Trigonal B2NP from first principles

This crystal was derived from Al2NP (Cm; itself made from BN by substitution) by replacing Al by B.

The geometry is from PBEsol (VASP, 520 eV cutoff) under symmetry constraints. Single-point runs followed with the hybrid HSE06 (VASP). Values from the machine-learned potential MACE-MPA-0 and r2SCAN (GPAW) follow a separate relaxation.

Computing times, on virtual CPUs of a shared server
Method | k-points | One run
PBEsol (VASP) | 11×11×11 | not given
r2SCAN (GPAW) | 11×11×11 | 2.1 min on 6 CPUs
HSE06 (VASP) | 6×6×6 | not given
MACE-MPA-0 | n/a | under 1 s on 1 CPU
One run is the wall time to compute the 4-atom cell from scratch, at fixed geometry with those k-points, plus any analysis of its bands, orbitals and charges, which differs between methods.

The formation energy's elemental references include orthorhombic P.

The crystal is trigonal, R3m (No. 160, hexagonal axes), with a = 2.893 Å, c = 14.416 Å. Its sites are N 3a (0, 0, 0.2254); B 3a (0, 0, 0.1162), 3a (0, 0, 0.5923); P 3a (0, 0, 0.7283).

At 0 K, PBEsol finds no imaginary vibration at the zone centre.

Property | Method and value
Band gap (eV) | PBEsol gives 0.06, HSE06 gives 1.00, r2SCAN gives 0.53
Formation energy (eV/atom) | PBEsol gives −0.352, MACE-MPA-0 gives −0.316
Volume per atom (Å³) | PBEsol gives 8.71, MACE-MPA-0 gives 8.99, r2SCAN gives 8.81
Bulk modulus (GPa) | PBEsol gives 222, MACE-MPA-0 gives 218
Shear modulus (GPa) | PBEsol gives 185, MACE-MPA-0 gives 115
Highest TO phonon at Γ (cm⁻¹) | PBEsol gives 985, MACE-MPA-0 gives 767